Relaxed structures: RuPdAs

In RuPdAs, one As atom in 16 was replaced by P or Ge. All runs used one cell of 48 atoms, in which the atoms and the lattice relaxed.

RuPdAs (F-43m), relaxed in r2SCAN+D3(BJ)-ATM:
{"group": "F-43m", "cell": {"a": 5.729}, "sites": [["As", "4d", 0.25, 0.25, 0.75], ["Pd", "4b", 0, 0, 0.5], ["Ru", "4a", 0, 0, 0]]}

RuPdAs (F-43m), relaxed in HISS:
{"group": "F-43m", "cell": {"a": 5.684}, "sites": [["As", "4d", 0.25, 0.25, 0.75], ["Pd", "4b", 0, 0, 0.5], ["Ru", "4a", 0, 0, 0]]}

P substituting for As in RuPdAs (F-43m), 1 in 16, relaxed in r2SCAN:
{"group": "I-43m", "cell": {"a": 11.469}, "sites": [["As", "6b", 0, 0, 0.5], ["As", "24g", 0.0003, 0.2495, 0.2495], ["P", "2a", 0, 0, 0], ["Pd", "8c", 0.1233, 0.1233, 0.1233], ["Pd", "24g", 0.125, 0.125, 0.626], ["Ru", "8c", 0.121, 0.121, 0.879], ["Ru", "24g", 0.125, 0.375, 0.625]]}

P substituting for As in RuPdAs (F-43m), 1 in 16, relaxed in PBEsol:
{"group": "I-43m", "cell": {"a": 11.405}, "sites": [["As", "6b", 0, 0, 0.5], ["As", "24g", 0.0002, 0.2495, 0.2495], ["P", "2a", 0, 0, 0], ["Pd", "8c", 0.1233, 0.1233, 0.1233], ["Pd", "24g", 0.125, 0.125, 0.6259], ["Ru", "8c", 0.1211, 0.1211, 0.8789], ["Ru", "24g", 0.125, 0.375, 0.625]]}

P substituting for As in RuPdAs (F-43m), 1 in 16, relaxed in r2SCAN+D3(BJ)-ATM:
{"group": "I-43m", "cell": {"a": 11.436}, "sites": [["As", "6b", 0, 0, 0.5], ["As", "24g", 0.0003, 0.2495, 0.2495], ["P", "2a", 0, 0, 0], ["Pd", "8c", 0.1233, 0.1233, 0.1233], ["Pd", "24g", 0.125, 0.125, 0.626], ["Ru", "8c", 0.121, 0.121, 0.879], ["Ru", "24g", 0.125, 0.375, 0.625]]}

P substituting for As in RuPdAs (F-43m), 1 in 16, relaxed in HSE06:
{"group": "I-43m", "cell": {"a": 11.397}, "sites": [["As", "6b", 0, 0, 0.5], ["As", "24g", 0.0003, 0.2495, 0.2495], ["P", "2a", 0, 0, 0], ["Pd", "8c", 0.1235, 0.1235, 0.1235], ["Pd", "24g", 0.125, 0.125, 0.626], ["Ru", "8c", 0.121, 0.121, 0.879], ["Ru", "24g", 0.125, 0.3749, 0.6251]]}

P substituting for As in RuPdAs (F-43m), 1 in 16, relaxed in HISS:
{"group": "I-43m", "cell": {"a": 11.347}, "sites": [["As", "6b", 0, 0, 0.5], ["As", "24g", 0.0004, 0.2495, 0.2495], ["P", "2a", 0, 0, 0], ["Pd", "8c", 0.1234, 0.1234, 0.1234], ["Pd", "24g", 0.1249, 0.1249, 0.626], ["Ru", "8c", 0.1211, 0.1211, 0.8789], ["Ru", "24g", 0.125, 0.3749, 0.6251]]}

Ge substituting for As in RuPdAs (F-43m), 1 in 16, relaxed in r2SCAN:
{"group": "I-43m", "cell": {"a": 11.491}, "sites": [["As", "6b", 0, 0, 0.5], ["As", "24g", 0.0002, 0.2496, 0.7504], ["Ge", "2a", 0, 0, 0], ["Pd", "8c", 0.1242, 0.1242, 0.1242], ["Pd", "24g", 0.1242, 0.3747, 0.3747], ["Ru", "8c", 0.1266, 0.1266, 0.8734], ["Ru", "24g", 0.1249, 0.1249, 0.3748]]}

Ge substituting for As in RuPdAs (F-43m), 1 in 16, relaxed in PBEsol:
{"group": "I-43m", "cell": {"a": 11.427}, "sites": [["As", "6b", 0, 0, 0.5], ["As", "24g", 0.0002, 0.2496, 0.7504], ["Ge", "2a", 0, 0, 0], ["Pd", "8c", 0.1243, 0.1243, 0.1243], ["Pd", "24g", 0.1242, 0.3748, 0.3748], ["Ru", "8c", 0.1267, 0.1267, 0.8733], ["Ru", "24g", 0.125, 0.125, 0.3749]]}

Ge substituting for As in RuPdAs (F-43m), 1 in 16, relaxed in r2SCAN+D3(BJ)-ATM:
{"group": "I-43m", "cell": {"a": 11.458}, "sites": [["As", "6b", 0, 0, 0.5], ["As", "24g", 0.0002, 0.2496, 0.7504], ["Ge", "2a", 0, 0, 0], ["Pd", "8c", 0.1242, 0.1242, 0.1242], ["Pd", "24g", 0.1242, 0.3748, 0.3748], ["Ru", "8c", 0.1266, 0.1266, 0.8734], ["Ru", "24g", 0.1249, 0.1249, 0.3748]]}

Ge substituting for As in RuPdAs (F-43m), 1 in 16, relaxed in HSE06:
{"group": "I-43m", "cell": {"a": 11.42}, "sites": [["As", "6b", 0, 0, 0.5], ["As", "24g", 0.0004, 0.2496, 0.7504], ["Ge", "2a", 0, 0, 0], ["Pd", "8c", 0.1244, 0.1244, 0.1244], ["Pd", "24g", 0.1241, 0.3747, 0.3747], ["Ru", "8c", 0.1267, 0.1267, 0.8733], ["Ru", "24g", 0.1248, 0.1248, 0.3747]]}

Ge substituting for As in RuPdAs (F-43m), 1 in 16, relaxed in HISS:
{"group": "I-43m", "cell": {"a": 11.37}, "sites": [["As", "6b", 0, 0, 0.5], ["As", "24g", 0.0005, 0.2496, 0.7504], ["Ge", "2a", 0, 0, 0], ["Pd", "8c", 0.1245, 0.1245, 0.1245], ["Pd", "24g", 0.124, 0.3746, 0.3746], ["Ru", "8c", 0.1267, 0.1267, 0.8733], ["Ru", "24g", 0.1248, 0.1248, 0.3746]]}
